Relaxed structures: Y2NiZn

In Y2NiZn, every Y atom was replaced by Sc, La or Lu. Each began in the structure of Y2NiZn, and the atoms and the lattice relaxed within its symmetry.

Y2NiZn (Amm2), relaxed in PBEsol (our DFT code):
{"group": "Amm2", "cell": {"a": 4.341, "b": 3.709, "c": 10.409}, "sites": [["Ni", "2a", 0, 0, 0.7038], ["Y", "2a", 0, 0, 0.0006], ["Y", "2b", 0.5, 0, 0.2809], ["Zn", "2b", 0.5, 0, 0.5698]]}

Y2NiZn (Amm2), relaxed in rev-vdW-DF2 (VASP):
{"group": "Amm2", "cell": {"a": 4.378, "b": 3.731, "c": 10.457}, "sites": [["Ni", "2a", 0, 0, 0.7067], ["Y", "2a", 0, 0, 0.0002], ["Y", "2b", 0.5, 0, 0.2805], ["Zn", "2b", 0.5, 0, 0.5677]]}

Y2NiZn (Amm2), relaxed in MS-B86bl (VASP):
{"group": "Amm2", "cell": {"a": 4.375, "b": 3.8, "c": 10.583}, "sites": [["Ni", "2a", 0, 0, 0.7029], ["Y", "2a", 0, 0, 0.0012], ["Y", "2b", 0.5, 0, 0.28], ["Zn", "2b", 0.5, 0, 0.5711]]}

Y2NiZn (Amm2), relaxed in r2SCAN+rVV10 (our DFT code):
{"group": "Amm2", "cell": {"a": 4.37, "b": 3.742, "c": 10.505}, "sites": [["Ni", "2a", 0, 0, 0.7035], ["Y", "2a", 0, 0, 0.0012], ["Y", "2b", 0.5, 0, 0.2804], ["Zn", "2b", 0.5, 0, 0.57]]}

Y2NiZn (Amm2), relaxed in HISS (our DFT code):
{"group": "Amm2", "cell": {"a": 4.49, "b": 3.675, "c": 10.753}, "sites": [["Ni", "2a", 0, 0, 0.7], ["Y", "2a", 0, 0, 0.006], ["Y", "2b", 0.5, 0, 0.28], ["Zn", "2b", 0.5, 0, 0.5691]]}

Y2NiZn (Amm2), relaxed in HSE06 (our DFT code):
{"group": "Amm2", "cell": {"a": 4.488, "b": 3.722, "c": 10.58}, "sites": [["Ni", "2a", 0, 0, 0.7012], ["Y", "2a", 0, 0, 0.0045], ["Y", "2b", 0.5, 0, 0.2804], ["Zn", "2b", 0.5, 0, 0.5691]]}

Sc2NiZn (Amm2), relaxed in PBEsol (our DFT code):
{"group": "Amm2", "cell": {"a": 4.213, "b": 3.276, "c": 9.968}, "sites": [["Ni", "2a", 0, 0, 0.7104], ["Sc", "2a", 0, 0, 0.9959], ["Sc", "2b", 0.5, 0, 0.2835], ["Zn", "2b", 0.5, 0, 0.5653]]}

Sc2NiZn (Amm2), relaxed in r2SCAN+rVV10 (our DFT code):
{"group": "Amm2", "cell": {"a": 4.239, "b": 3.276, "c": 10.068}, "sites": [["Ni", "2a", 0, 0, 0.7101], ["Sc", "2a", 0, 0, 0.9966], ["Sc", "2b", 0.5, 0, 0.2831], ["Zn", "2b", 0.5, 0, 0.5653]]}

Sc2NiZn (Amm2), relaxed in HSE06 (our DFT code):
{"group": "Amm2", "cell": {"a": 4.344, "b": 3.258, "c": 10.135}, "sites": [["Ni", "2a", 0, 0, 0.7079], ["Sc", "2a", 0, 0, 0.9992], ["Sc", "2b", 0.5, 0, 0.283], ["Zn", "2b", 0.5, 0, 0.5649]]}

La2NiZn (Amm2), relaxed in r2SCAN+rVV10 (our DFT code):
{"group": "Amm2", "cell": {"a": 4.533, "b": 3.904, "c": 11.305}, "sites": [["La", "2a", 0, 0, 0.009], ["La", "2b", 0.5, 0, 0.2803], ["Ni", "2a", 0, 0, 0.6912], ["Zn", "2b", 0.5, 0, 0.5747]]}

La2NiZn (Amm2), relaxed in HSE06 (our DFT code):
{"group": "Amm2", "cell": {"a": 4.654, "b": 3.887, "c": 11.583}, "sites": [["La", "2a", 0, 0, 0.0136], ["La", "2b", 0.5, 0, 0.28], ["Ni", "2a", 0, 0, 0.6848], ["Zn", "2b", 0.5, 0, 0.5767]]}

Lu2NiZn (Amm2), relaxed in PBEsol (our DFT code):
{"group": "Amm2", "cell": {"a": 4.276, "b": 3.569, "c": 10.125}, "sites": [["Lu", "2a", 0, 0, 0.9968], ["Lu", "2b", 0.5, 0, 0.2821], ["Ni", "2a", 0, 0, 0.7086], ["Zn", "2b", 0.5, 0, 0.5677]]}

Lu2NiZn (Amm2), relaxed in rev-vdW-DF2 (VASP):
{"group": "Amm2", "cell": {"a": 4.312, "b": 3.596, "c": 10.194}, "sites": [["Lu", "2a", 0, 0, 0.9965], ["Lu", "2b", 0.5, 0, 0.2817], ["Ni", "2a", 0, 0, 0.7106], ["Zn", "2b", 0.5, 0, 0.5662]]}

Lu2NiZn (Amm2), relaxed in MS-B86bl (VASP):
{"group": "Amm2", "cell": {"a": 4.282, "b": 3.63, "c": 10.228}, "sites": [["Lu", "2a", 0, 0, 0.9965], ["Lu", "2b", 0.5, 0, 0.2813], ["Ni", "2a", 0, 0, 0.7091], ["Zn", "2b", 0.5, 0, 0.5682]]}

Lu2NiZn (Amm2), relaxed in r2SCAN+rVV10 (our DFT code):
{"group": "Amm2", "cell": {"a": 4.287, "b": 3.579, "c": 10.2}, "sites": [["Lu", "2a", 0, 0, 0.9973], ["Lu", "2b", 0.5, 0, 0.2816], ["Ni", "2a", 0, 0, 0.7086], ["Zn", "2b", 0.5, 0, 0.5676]]}

Lu2NiZn (Amm2), relaxed in HISS (our DFT code):
{"group": "Amm2", "cell": {"a": 4.42, "b": 3.549, "c": 10.482}, "sites": [["Lu", "2a", 0, 0, 0.0018], ["Lu", "2b", 0.5, 0, 0.2812], ["Ni", "2a", 0, 0, 0.7049], ["Zn", "2b", 0.5, 0, 0.5672]]}

Lu2NiZn (Amm2), relaxed in HSE06 (our DFT code):
{"group": "Amm2", "cell": {"a": 4.411, "b": 3.581, "c": 10.439}, "sites": [["Lu", "2a", 0, 0, 0.0006], ["Lu", "2b", 0.5, 0, 0.2813], ["Ni", "2a", 0, 0, 0.706], ["Zn", "2b", 0.5, 0, 0.5672]]}

Sc2NiZn (Amm2), held on the lattice of Y2NiZn, relaxed in r2SCAN (our DFT code):
{"group": "Amm2", "cell": {"a": 4.386, "b": 3.76, "c": 10.555}, "sites": [["Ni", "2a", 0, 0, 0.6947], ["Sc", "2a", 0, 0, 0.0159], ["Sc", "2b", 0.5, 0, 0.2747], ["Zn", "2b", 0.5, 0, 0.5697]]}

Sc2NiZn (Amm2), held on the lattice of Y2NiZn, relaxed in PBEsol (our DFT code):
{"group": "Amm2", "cell": {"a": 4.341, "b": 3.709, "c": 10.409}, "sites": [["Ni", "2a", 0, 0, 0.6977], ["Sc", "2a", 0, 0, 0.0131], ["Sc", "2b", 0.5, 0, 0.2759], ["Zn", "2b", 0.5, 0, 0.5685]]}

Sc2NiZn (Amm2), held on the lattice of Y2NiZn, relaxed in r2SCAN+rVV10 (our DFT code):
{"group": "Amm2", "cell": {"a": 4.371, "b": 3.742, "c": 10.505}, "sites": [["Ni", "2a", 0, 0, 0.6961], ["Sc", "2a", 0, 0, 0.0138], ["Sc", "2b", 0.5, 0, 0.2756], ["Zn", "2b", 0.5, 0, 0.5695]]}

Sc2NiZn (Amm2), held on the lattice of Y2NiZn, relaxed in HSE06 (our DFT code):
{"group": "Amm2", "cell": {"a": 4.489, "b": 3.723, "c": 10.572}, "sites": [["Ni", "2a", 0, 0, 0.6932], ["Sc", "2a", 0, 0, 0.0189], ["Sc", "2b", 0.5, 0, 0.2744], ["Zn", "2b", 0.5, 0, 0.5687]]}
